Relaxed structures: HfAlC2

In HfAlC2, one Al atom in 8 was replaced by Zn or Sn. All runs used one cell of 32 atoms, in which the atoms and the lattice relaxed.

HfAlC2 (P4/mmm), relaxed in r2SCAN (our DFT code):
{"group": "P4/mmm", "cell": {"a": 3.2, "c": 4.457}, "sites": [["Al", "1d", 0.5, 0.5, 0.5], ["C", "1b", 0, 0, 0.5], ["C", "1c", 0.5, 0.5, 0], ["Hf", "1a", 0, 0, 0]]}

HfAlC2 (P4/mmm), relaxed in PBEsol (GPAW):
{"group": "P4/mmm", "cell": {"a": 3.192, "c": 4.452}, "sites": [["Al", "1d", 0.5, 0.5, 0.5], ["C", "1b", 0, 0, 0.5], ["C", "1c", 0.5, 0.5, 0], ["Hf", "1a", 0, 0, 0]]}

HfAlC2 (P4/mmm), relaxed in PBEsol+SOC (our DFT code):
{"group": "P4/mmm", "cell": {"a": 3.181, "c": 4.431}, "sites": [["Al", "1d", 0.5, 0.5, 0.5], ["C", "1b", 0, 0, 0.5], ["C", "1c", 0.5, 0.5, 0], ["Hf", "1a", 0, 0, 0]]}

HfAlC2 (P4/mmm), relaxed in r2SCAN+SOC (our DFT code):
{"group": "P4/mmm", "cell": {"a": 3.197, "c": 4.455}, "sites": [["Al", "1d", 0.5, 0.5, 0.5], ["C", "1b", 0, 0, 0.5], ["C", "1c", 0.5, 0.5, 0], ["Hf", "1a", 0, 0, 0]]}

HfAlC2 (P4/mmm), relaxed in HSE06 (our DFT code):
{"group": "P4/mmm", "cell": {"a": 3.197, "c": 4.472}, "sites": [["Al", "1d", 0.5, 0.5, 0.5], ["C", "1b", 0, 0, 0.5], ["C", "1c", 0.5, 0.5, 0], ["Hf", "1a", 0, 0, 0]]}

HfAlC2 (P4/mmm), relaxed in HSE12s (our DFT code):
{"group": "P4/mmm", "cell": {"a": 3.196, "c": 4.47}, "sites": [["Al", "1d", 0.5, 0.5, 0.5], ["C", "1b", 0, 0, 0.5], ["C", "1c", 0.5, 0.5, 0], ["Hf", "1a", 0, 0, 0]]}

Zn substituting for Al in HfAlC2 (P4/mmm), 1 in 8, relaxed in r2SCAN (our DFT code):
{"group": "I4/mmm", "cell": {"a": 9.083, "c": 8.907}, "sites": [["Al", "2b", 0, 0, 0.5], ["Al", "4c", 0, 0.5, 0], ["Al", "8h", 0.2451, 0.2451, 0.5], ["C", "4d", 0, 0.5, 0.25], ["C", "4e", 0, 0, 0.25], ["C", "8f", 0.25, 0.25, 0.25], ["C", "8i", 0, 0.2629, 0], ["C", "8j", 0, 0.2478, 0.5], ["Hf", "16n", 0, 0.2495, 0.2471], ["Zn", "2a", 0, 0, 0]]}

Zn substituting for Al in HfAlC2 (P4/mmm), 1 in 8, relaxed in PBEsol (GPAW):
{"group": "I4/mmm", "cell": {"a": 9.054, "c": 8.891}, "sites": [["Al", "2b", 0, 0, 0.5], ["Al", "4c", 0, 0.5, 0], ["Al", "8h", 0.2473, 0.2473, 0.5], ["C", "4d", 0, 0.5, 0.25], ["C", "4e", 0, 0, 0.251], ["C", "8f", 0.25, 0.25, 0.25], ["C", "8i", 0, 0.2612, 0], ["C", "8j", 0, 0.2493, 0.5], ["Hf", "16n", 0, 0.2494, 0.2479], ["Zn", "2a", 0, 0, 0]]}

Zn substituting for Al in HfAlC2 (P4/mmm), 1 in 8, relaxed in PBEsol+SOC (our DFT code):
{"group": "I4/mmm", "cell": {"a": 9.026, "c": 8.849}, "sites": [["Al", "2b", 0, 0, 0.5], ["Al", "4c", 0, 0.5, 0], ["Al", "8h", 0.2473, 0.2473, 0.5], ["C", "4d", 0, 0.5, 0.25], ["C", "4e", 0, 0, 0.2512], ["C", "8f", 0.25, 0.25, 0.25], ["C", "8i", 0, 0.2608, 0], ["C", "8j", 0, 0.2494, 0.5], ["Hf", "16n", 0, 0.2495, 0.248], ["Zn", "2a", 0, 0, 0]]}

Zn substituting for Al in HfAlC2 (P4/mmm), 1 in 8, relaxed in r2SCAN+SOC (our DFT code):
{"group": "I4/mmm", "cell": {"a": 9.076, "c": 8.898}, "sites": [["Al", "2b", 0, 0, 0.5], ["Al", "4c", 0, 0.5, 0], ["Al", "8h", 0.2453, 0.2453, 0.5], ["C", "4d", 0, 0.5, 0.25], ["C", "4e", 0, 0, 0.2503], ["C", "8f", 0.25, 0.25, 0.25], ["C", "8i", 0, 0.2625, 0], ["C", "8j", 0, 0.2482, 0.5], ["Hf", "16n", 0, 0.2495, 0.2472], ["Zn", "2a", 0, 0, 0]]}

Zn substituting for Al in HfAlC2 (P4/mmm), 1 in 8, relaxed in HSE06 (our DFT code):
{"group": "I4/mmm", "cell": {"a": 9.078, "c": 8.939}, "sites": [["Al", "2b", 0, 0, 0.5], ["Al", "4c", 0, 0.5, 0], ["Al", "8h", 0.244, 0.244, 0.5], ["C", "4d", 0, 0.5, 0.25], ["C", "4e", 0, 0, 0.2495], ["C", "8f", 0.25, 0.25, 0.25], ["C", "8i", 0, 0.2631, 0], ["C", "8j", 0, 0.2475, 0.5], ["Hf", "16n", 0, 0.2496, 0.247], ["Zn", "2a", 0, 0, 0]]}

Sn substituting for Al in HfAlC2 (P4/mmm), 1 in 8, relaxed in r2SCAN (our DFT code):
{"group": "I4/mmm", "cell": {"a": 9.083, "c": 9.007}, "sites": [["Al", "2b", 0, 0, 0.5], ["Al", "4c", 0, 0.5, 0], ["Al", "8h", 0.2439, 0.2439, 0.5], ["C", "4d", 0, 0.5, 0.25], ["C", "4e", 0, 0, 0.2588], ["C", "8f", 0.25, 0.25, 0.25], ["C", "8i", 0, 0.2576, 0], ["C", "8j", 0, 0.2507, 0.5], ["Hf", "16n", 0, 0.2512, 0.2517], ["Sn", "2a", 0, 0, 0]]}

Sn substituting for Al in HfAlC2 (P4/mmm), 1 in 8, relaxed in PBEsol (GPAW):
{"group": "I4/mmm", "cell": {"a": 9.058, "c": 8.987}, "sites": [["Al", "2b", 0, 0, 0.5], ["Al", "4c", 0, 0.5, 0], ["Al", "8h", 0.2449, 0.2449, 0.5], ["C", "4d", 0, 0.5, 0.25], ["C", "4e", 0, 0, 0.2592], ["C", "8f", 0.25, 0.25, 0.25], ["C", "8i", 0, 0.2573, 0], ["C", "8j", 0, 0.2512, 0.5], ["Hf", "16n", 0, 0.2511, 0.2517], ["Sn", "2a", 0, 0, 0]]}

Sn substituting for Al in HfAlC2 (P4/mmm), 1 in 8, relaxed in PBEsol+SOC (our DFT code):
{"group": "I4/mmm", "cell": {"a": 9.031, "c": 8.952}, "sites": [["Al", "2b", 0, 0, 0.5], ["Al", "4c", 0, 0.5, 0], ["Al", "8h", 0.2449, 0.2449, 0.5], ["C", "4d", 0, 0.5, 0.25], ["C", "4e", 0, 0, 0.2597], ["C", "8f", 0.25, 0.25, 0.25], ["C", "8i", 0, 0.2578, 0], ["C", "8j", 0, 0.2513, 0.5], ["Hf", "16n", 0, 0.2511, 0.2517], ["Sn", "2a", 0, 0, 0]]}

Sn substituting for Al in HfAlC2 (P4/mmm), 1 in 8, relaxed in r2SCAN+SOC (our DFT code):
{"group": "I4/mmm", "cell": {"a": 9.076, "c": 8.998}, "sites": [["Al", "2b", 0, 0, 0.5], ["Al", "4c", 0, 0.5, 0], ["Al", "8h", 0.2439, 0.2439, 0.5], ["C", "4d", 0, 0.5, 0.25], ["C", "4e", 0, 0, 0.2589], ["C", "8f", 0.25, 0.25, 0.25], ["C", "8i", 0, 0.2576, 0], ["C", "8j", 0, 0.2507, 0.5], ["Hf", "16n", 0, 0.2512, 0.2516], ["Sn", "2a", 0, 0, 0]]}

Sn substituting for Al in HfAlC2 (P4/mmm), 1 in 8, relaxed in HSE06 (our DFT code):
{"group": "I4/mmm", "cell": {"a": 9.074, "c": 9.03}, "sites": [["Al", "2b", 0, 0, 0.5], ["Al", "4c", 0, 0.5, 0], ["Al", "8h", 0.2433, 0.2433, 0.5], ["C", "4d", 0, 0.5, 0.25], ["C", "4e", 0, 0, 0.258], ["C", "8f", 0.25, 0.25, 0.25], ["C", "8i", 0, 0.2572, 0], ["C", "8j", 0, 0.2504, 0.5], ["Hf", "16n", 0, 0.2511, 0.2514], ["Sn", "2a", 0, 0, 0]]}

Sn substituting for Al in HfAlC2 (P4/mmm), 1 in 8, relaxed in HSE12s (our DFT code):
{"group": "I4/mmm", "cell": {"a": 9.071, "c": 9.027}, "sites": [["Al", "2b", 0, 0, 0.5], ["Al", "4c", 0, 0.5, 0], ["Al", "8h", 0.2425, 0.2425, 0.5], ["C", "4d", 0, 0.5, 0.25], ["C", "4e", 0, 0, 0.2576], ["C", "8f", 0.25, 0.25, 0.25], ["C", "8i", 0, 0.2571, 0], ["C", "8j", 0, 0.2502, 0.5], ["Hf", "16n", 0, 0.2512, 0.2512], ["Sn", "2a", 0, 0, 0]]}
